Relaxed structures: Cu2GeSTe2

Shear strain was applied to Cu2GeSTe2 between [100] and [010]. The strain is the decrease of the right angle between them, in hundredths of a radian. Indices refer to the conventional cell of the ordered crystal (Imm2). Only the atoms relaxed in the strained cells.

Cu2GeSTe2 (Imm2), +0.75% shear strain between [100] and [010], relaxed in r2SCAN:
{"group": "C2", "cell": {"a": 12.915, "b": 5.567, "c": 4.182, "beta": 108.46}, "sites": [["Cu", "4c", 0.1507, 0.5012, 0.6508], ["Ge", "2a", 0, 0.0435, 0], ["S", "2b", 0, 0.2662, 0.5], ["Te", "4c", 0.1703, 0.7595, 0.1698]]}

Cu2GeSTe2 (Imm2), +0.75% shear strain between [100] and [010], relaxed in PBEsol:
{"group": "C2", "cell": {"a": 12.837, "b": 5.491, "c": 4.165, "beta": 108.5}, "sites": [["Cu", "4c", 0.1504, 0.501, 0.6505], ["Ge", "2a", 0, 0.0456, 0], ["S", "2b", 0, 0.2691, 0.5], ["Te", "4c", 0.1716, 0.7571, 0.1711]]}

Cu2GeSTe2 (Imm2), +0.75% shear strain between [100] and [010], relaxed in HSE06:
{"group": "C2", "cell": {"a": 12.967, "b": 5.705, "c": 4.086, "beta": 107.94}, "sites": [["Cu", "4c", 0.1486, 0.5018, 0.6484], ["Ge", "2a", 0, 0.0301, 0], ["S", "2b", 0, 0.2605, 0.5], ["Te", "4c", 0.1703, 0.7683, 0.1694]]}

Cu2GeSTe2 (Imm2), +1.5% shear strain between [100] and [010], relaxed in r2SCAN:
{"group": "C2", "cell": {"a": 12.886, "b": 5.567, "c": 4.182, "beta": 108.08}, "sites": [["Cu", "4c", 0.1507, 0.5012, 0.6509], ["Ge", "2a", 0, 0.0435, 0], ["S", "2b", 0, 0.2662, 0.5], ["Te", "4c", 0.1703, 0.7595, 0.1693]]}

Cu2GeSTe2 (Imm2), +1.5% shear strain between [100] and [010], relaxed in PBEsol:
{"group": "C2", "cell": {"a": 12.808, "b": 5.491, "c": 4.165, "beta": 108.11}, "sites": [["Cu", "4c", 0.1504, 0.501, 0.6506], ["Ge", "2a", 0, 0.0457, 0], ["S", "2b", 0, 0.2691, 0.5], ["Te", "4c", 0.1716, 0.7571, 0.1706]]}

Cu2GeSTe2 (Imm2), +1.5% shear strain between [100] and [010], relaxed in HSE06:
{"group": "C2", "cell": {"a": 12.938, "b": 5.705, "c": 4.086, "beta": 107.55}, "sites": [["Cu", "4c", 0.1486, 0.5018, 0.6481], ["Ge", "2a", 0, 0.0301, 0], ["S", "2b", 0, 0.2605, 0.5], ["Te", "4c", 0.1703, 0.7683, 0.1686]]}

Cu2GeSTe2 (Imm2), +2.25% shear strain between [100] and [010], relaxed in r2SCAN:
{"group": "C2", "cell": {"a": 12.856, "b": 5.567, "c": 4.182, "beta": 107.69}, "sites": [["Cu", "4c", 0.1507, 0.5011, 0.6511], ["Ge", "2a", 0, 0.0435, 0], ["S", "2b", 0, 0.2662, 0.5], ["Te", "4c", 0.1703, 0.7594, 0.1689]]}

Cu2GeSTe2 (Imm2), +2.25% shear strain between [100] and [010], relaxed in PBEsol:
{"group": "C2", "cell": {"a": 12.778, "b": 5.491, "c": 4.165, "beta": 107.73}, "sites": [["Cu", "4c", 0.1504, 0.501, 0.6507], ["Ge", "2a", 0, 0.0457, 0], ["S", "2b", 0, 0.2691, 0.5], ["Te", "4c", 0.1716, 0.7571, 0.1701]]}

Cu2GeSTe2 (Imm2), +2.25% shear strain between [100] and [010], relaxed in HSE06:
{"group": "C2", "cell": {"a": 12.91, "b": 5.705, "c": 4.086, "beta": 107.16}, "sites": [["Cu", "4c", 0.1486, 0.5018, 0.6478], ["Ge", "2a", 0, 0.0302, 0], ["S", "2b", 0, 0.2605, 0.5], ["Te", "4c", 0.1703, 0.7683, 0.1677]]}
